Computed properties of Pd3TeSe5 (R3)

This crystal was built from Pt3TeSe5 (R3; itself made from PtSe2 by substitution) by replacing Pt by Pd.

How was it computed?
VASP relaxed the cell in r2SCAN+D3(BJ), with PBE PAW potentials (Se, Pd, Te), a 450 eV cutoff, Gaussian smearing of 0.1 eV. That geometry also served for the hybrid HSE06+D3(BJ) (VASP).

Computing times, on virtual CPUs of a shared Intel Xeon server
Method | k-points | One run
r2SCAN+D3(BJ) (VASP) | 6×6×6 | not given
r2SCAN+D3(BJ) (GPAW) | 6×6×6 | 4.6 min on 8 CPUs
r2SCAN-L (VASP) | 6×6×6 | not given
LAK (VASP) | 6×6×6 | not given
HSE06+D3(BJ) (VASP) | 6×6×6 | not given
PBEsol+DMFT (w2dynamics) | 6×6×6 | not given
One run is the wall time to compute the 9-atom cell from scratch, at fixed geometry with those k-points, plus any analysis of its bands, orbitals and charges, which differs between methods. HSE06+D3(BJ) (VASP) takes its exact exchange from every second k-point along each axis. DMFT's k-points and times are for primitive cells, which can have fewer atoms, and one run covers its bands and all the iterations of its loop.

HSE06+D3(BJ) tends to make a metal's bands too wide and its moments too large, so a GGA is often nearer to measurement. The density of states is a broadened average over interpolated bands, and can be 20% or more from the value at the Fermi level itself.

Where are the atoms?
data_Pd3TeSe5
_symmetry_space_group_name_H-M 'R3'
_symmetry_Int_Tables_number 146
_cell_length_a 6.575
_cell_length_b 6.575
_cell_length_c 14.791
_cell_angle_alpha 90
_cell_angle_beta 90
_cell_angle_gamma 120
loop_
_atom_site_label
_atom_site_fract_x
_atom_site_fract_y
_atom_site_fract_z
Se1 0.34 0.006 0.2452
Se2 0 0 0.4206
Se3 0 0 0.7521
Te1 0 0 0.0948
Pd1 0.3263 0.332 0.3323

What does the calculation predict?
Method | Formation energy (eV/atom) | Volume per atom (Å³) | Density of states at E_F (states/eV per atom)
r2SCAN+D3(BJ) | −0.327 | 20.51 | 0.40
HSE06+D3(BJ) | n/a | n/a | 0.29

It has no band gap in r2SCAN+D3(BJ), and the states at the Fermi level are mainly Se p and Pd d. It has none in HSE06+D3(BJ) either. Dynamical mean-field theory (PBEsol+DMFT in w2dynamics; U = 5.1 eV and J = 0.7 eV on Pd d; a static U of 3 eV on Se p and 2 eV on Te p) describes the paramagnet at 600 K. Such results depend on U and J, and some true Mott insulators stay metals. The paramagnet is a Fermi liquid. It has a mass enhancement of 1.0 and no large unscreened d moment.